Relaxed structures: Na2CdSnTe4

In Na2CdSnTe4, a fraction x of the Na atoms was replaced by Li. Every composition used one cell of 8 atoms with 2 of these sites, and the atoms and the lattice relaxed.

Na2CdSnTe4 (I-4), relaxed in HSE06 (our DFT code):
{"group": "I-4", "cell": {"a": 7.18, "c": 11.994}, "sites": [["Cd", "2b", 0, 0, 0.5], ["Na", "2a", 0, 0, 0], ["Na", "2d", 0, 0.5, 0.75], ["Sn", "2c", 0, 0.5, 0.25], ["Te", "8g", 0.2132, 0.2604, 0.3759]]}

Na2CdSnTe4 (I-4), relaxed in rVV10 (VASP):
{"group": "I-4", "cell": {"a": 7.308, "c": 11.599}, "sites": [["Cd", "2b", 0, 0, 0.5], ["Na", "2a", 0, 0, 0], ["Na", "2d", 0, 0.5, 0.75], ["Sn", "2c", 0, 0.5, 0.25], ["Te", "8g", 0.2213, 0.259, 0.378]]}

Na2CdSnTe4 (I-4), relaxed in SOGGA11 (VASP):
{"group": "I-4", "cell": {"a": 7.259, "c": 13.039}, "sites": [["Cd", "2b", 0, 0, 0.5], ["Na", "2a", 0, 0, 0], ["Na", "2d", 0, 0.5, 0.75], ["Sn", "2c", 0, 0.5, 0.25], ["Te", "8g", 0.2076, 0.261, 0.3726]]}

Na2CdSnTe4 (I-4), relaxed in r2SCAN+SOC (our DFT code):
{"group": "I-4", "cell": {"a": 7.234, "c": 11.749}, "sites": [["Cd", "2b", 0, 0, 0.5], ["Na", "2a", 0, 0, 0], ["Na", "2d", 0, 0.5, 0.75], ["Sn", "2c", 0, 0.5, 0.25], ["Te", "8g", 0.2144, 0.2598, 0.3771]]}

NaLiCdSnTe4 (I-4), relaxed in PBEsol (our DFT code):
{"group": "I-4", "cell": {"a": 6.886, "c": 11.733}, "sites": [["Cd", "2b", 0, 0, 0.5], ["Li", "2a", 0, 0, 0], ["Na", "2d", 0, 0.5, 0.75], ["Sn", "2c", 0, 0.5, 0.25], ["Te", "8g", 0.2273, 0.7344, 0.1141]]}

NaLiCdSnTe4 (I-4), relaxed in r2SCAN (our DFT code):
{"group": "I-4", "cell": {"a": 6.915, "c": 11.974}, "sites": [["Cd", "2b", 0, 0, 0.5], ["Li", "2a", 0, 0, 0], ["Na", "2d", 0, 0.5, 0.75], ["Sn", "2c", 0, 0.5, 0.25], ["Te", "8g", 0.2273, 0.7334, 0.1166]]}

NaLiCdSnTe4 (I-4), relaxed in rVV10 (VASP):
{"group": "I-4", "cell": {"a": 6.929, "c": 12.085}, "sites": [["Cd", "2b", 0, 0, 0.5], ["Li", "2a", 0, 0, 0], ["Na", "2d", 0, 0.5, 0.75], ["Sn", "2c", 0, 0.5, 0.25], ["Te", "8g", 0.2276, 0.7416, 0.1155]]}

NaLiCdSnTe4 (I-4), relaxed in SOGGA11 (VASP):
{"group": "I-4", "cell": {"a": 6.969, "c": 12.564}, "sites": [["Cd", "2b", 0, 0, 0.5], ["Li", "2a", 0, 0, 0], ["Na", "2d", 0, 0.5, 0.75], ["Sn", "2c", 0, 0.5, 0.25], ["Te", "8g", 0.2169, 0.7354, 0.1151]]}

NaLiCdSnTe4 (I-4), relaxed in r2SCAN+SOC (our DFT code):
{"group": "I-4", "cell": {"a": 6.913, "c": 12.0}, "sites": [["Cd", "2b", 0, 0, 0.5], ["Li", "2a", 0, 0, 0], ["Na", "2d", 0, 0.5, 0.75], ["Sn", "2c", 0, 0.5, 0.25], ["Te", "8g", 0.2275, 0.7337, 0.1165]]}

NaLiCdSnTe4 (I-4), relaxed in vdW-DF-cx (SIESTA):
{"group": "I-4", "cell": {"a": 7.029, "c": 11.402}, "sites": [["Cd", "2b", 0, 0, 0.5], ["Li", "2a", 0, 0, 0], ["Na", "2d", 0, 0.5, 0.75], ["Sn", "2c", 0, 0.5, 0.25], ["Te", "8g", 0.2289, 0.7347, 0.1124]]}

Li2CdSnTe4 (I-4), relaxed in PBEsol (our DFT code):
{"group": "I-4", "cell": {"a": 6.428, "c": 12.512}, "sites": [["Cd", "2b", 0, 0, 0.5], ["Li", "2a", 0, 0, 0], ["Li", "2d", 0, 0.5, 0.75], ["Sn", "2c", 0, 0.5, 0.25], ["Te", "8g", 0.2433, 0.2433, 0.876]]}

Li2CdSnTe4 (I-4), relaxed in r2SCAN (our DFT code):
{"group": "I-4", "cell": {"a": 6.504, "c": 12.629}, "sites": [["Cd", "2b", 0, 0, 0.5], ["Li", "2a", 0, 0, 0], ["Li", "2d", 0, 0.5, 0.75], ["Sn", "2c", 0, 0.5, 0.25], ["Te", "8g", 0.2417, 0.7534, 0.1249]]}

Li2CdSnTe4 (I-4), relaxed in PBEsol+D3 (GPAW):
{"group": "I-4", "cell": {"a": 6.346, "c": 12.354}, "sites": [["Cd", "2b", 0, 0, 0.5], ["Li", "2a", 0, 0, 0], ["Li", "2d", 0, 0.5, 0.75], ["Sn", "2c", 0, 0.5, 0.25], ["Te", "8g", 0.2405, 0.2446, 0.876]]}

Li2CdSnTe4 (I-4), relaxed in rVV10 (VASP):
{"group": "I-4", "cell": {"a": 6.499, "c": 12.803}, "sites": [["Cd", "2b", 0, 0, 0.5], ["Li", "2a", 0, 0, 0], ["Li", "2d", 0, 0.5, 0.75], ["Sn", "2c", 0, 0.5, 0.25], ["Te", "8g", 0.2374, 0.2434, 0.8756]]}

Li2CdSnTe4 (I-4), relaxed in SOGGA11 (VASP):
{"group": "I-4", "cell": {"a": 6.507, "c": 12.885}, "sites": [["Cd", "2b", 0, 0, 0.5], ["Li", "2a", 0, 0, 0], ["Li", "2d", 0, 0.5, 0.75], ["Sn", "2c", 0, 0.5, 0.25], ["Te", "8g", 0.2376, 0.2391, 0.8733]]}
